LaIr3GeSi (P6/mmm)

This crystal was derived from LaIr3GeSi (P-6m2; itself made from LaIr3Ge2 by substitution) by rearranging the Si and Ge atoms into a pattern of space group P6/mmm.

How was it computed?
We optimised the atoms and lattice with plane-wave PBEsol in Quantum ESPRESSO, keeping the symmetry. For comparison we relaxed it with the machine-learned potential PET-OMat-S.

Computing times, on virtual CPUs of a shared server
Method | k-points | One run
PBEsol (Quantum ESPRESSO) | 7×7×4 | 3.4 min on 8 CPUs
r2SCAN (VASP) | 7×7×4 | not given
PET-OMat-S | n/a | under 1 s on 1 CPU
One run is the wall time to compute the 12-atom cell from scratch, at fixed geometry with those k-points, plus any analysis of its bands, orbitals and charges, which differs between methods.

A machine-learned potential finds that this structure, once disturbed, distorts and gains at least 11 meV per atom. The density of states is a broadened average over interpolated bands, and can be 20% or more from the value at the Fermi level itself. The k-mesh alone can make changes of about 3% in the density of states, so its trend here is hardly resolved.

Where are the atoms?
data_LaIr3GeSi
_symmetry_space_group_name_H-M 'P6/mmm'
_symmetry_Int_Tables_number 191
_cell_length_a 5.6
_cell_length_b 5.6
_cell_length_c 7.497
_cell_angle_alpha 90
_cell_angle_beta 90
_cell_angle_gamma 120
loop_
_atom_site_label
_atom_site_fract_x
_atom_site_fract_y
_atom_site_fract_z
Si1 0.3333 0.6667 0
Ge1 0.3333 0.6667 0.5
La1 0 0 0
La2 0 0 0.5
Ir1 0 0.5 0.2413

What does the calculation predict?
Property | Method and value
Formation energy (eV/atom) | PBEsol gives −0.820, PET-OMat-S gives −0.812
Volume per atom (Å³) | PBEsol gives 16.97, PET-OMat-S gives 17.55
Density of states within 0.4 eV of E_F (states/eV per atom) | PBEsol gives 0.29

It has no band gap in PBEsol.

What is known of its stability?
At 0 K, PET-OMat-S finds it unstable, with imaginary vibration at the zone centre (down to 36i cm⁻¹).